AgGa2Ge (P4/mmm)

AgGa2Ge was modelled from MgGa2Ge (P4/mmm) by replacing Mg by Ag.

How was it computed?
Our DFT code relaxed the cell in PBEsol, with our DFT code's soft PAW datasets, plane waves to 420 eV, Gaussian smearing of 0.1 eV. A copy was also relaxed with the hybrid HSE06 (our DFT code).

Computing times, on virtual CPUs of a shared AMD EPYC server
Method | k-points | One run
PBEsol (our DFT code) | 9×9×9 | 17 s on 1 CPU
OFR2 (VASP) | 9×9×9 | not given
r2SCAN (our DFT code) | 9×9×9 | 14 s on 1 CPU
HSE06 (our DFT code) | 7×7×7 | 38 s on 2 CPUs
One run is the wall time to compute the 4-atom cell from scratch, at fixed geometry with those k-points, plus any analysis of its bands, orbitals and charges, which differs between methods.

A machine-learned potential finds that this structure, once disturbed, distorts and gains at least 15 meV per atom. The plasma energy is the unscreened one, from the bands' slopes on the Fermi surface, which was sampled on a fine grid of its own, and not on the k-mesh. It is not the plasmon's energy, which is shifted by transitions between bands. Among metals that have been measured, Drude fits to optical data mostly come within 10% of such values for simple and noble metals. They are up to about 40% lower for transition metals and their compounds, and lower still for strongly correlated ones. The mean over directions is a root mean square. The product ρλ of resistivity and mean free path follows from the Fermi surface alone, which was sampled on a fine grid of its own, and not on the k-mesh. It assumes one mean free path λ for all electrons, and gives neither ρ nor λ by itself. The smaller it is, the less resistivity a thin film's or wire's surfaces add. As a guide to real films it is rough: among metals that have been measured, fits to resistivity against thickness match it for some, and are larger for most, at times tenfold. The mean over directions is a harmonic one. HSE06 tends to make a metal's bands too wide and its moments too large, so a GGA is often nearer to measurement.

What does the calculation predict?
Property | PBEsol | HSE06
Formation energy (eV/atom) | 0.099 | 0.188
Volume per atom (Å³) | 17.62 | 18.36
Drude plasma energy (mean over directions), in eV | 9.40 | n/a
Resistivity times mean free path, ρλ (mean over directions), in 10⁻¹⁶ Ω m² | 7.58 | n/a

It has no band gap in PBEsol. It has none in HSE06 either.

What is known of its stability?
At 0 K, PBEsol finds no imaginary vibration at the zone centre, though local-orbital WC in the program SIESTA finds it unstable, with imaginary vibration at the zone centre (down to 41i cm⁻¹). In PBEsol it is unstable against its elements.

Where are the atoms?
The crystal is tetragonal (P4/mmm). Its primitive cell in extended XYZ format, in Å:
4
Lattice="4.28 0 0 0 4.28 0 0 0 3.848" pbc="T T T"
Ag 0 0 0
Ga 0 2.14 1.924
Ga 2.14 0 1.924
Ge 2.14 2.14 0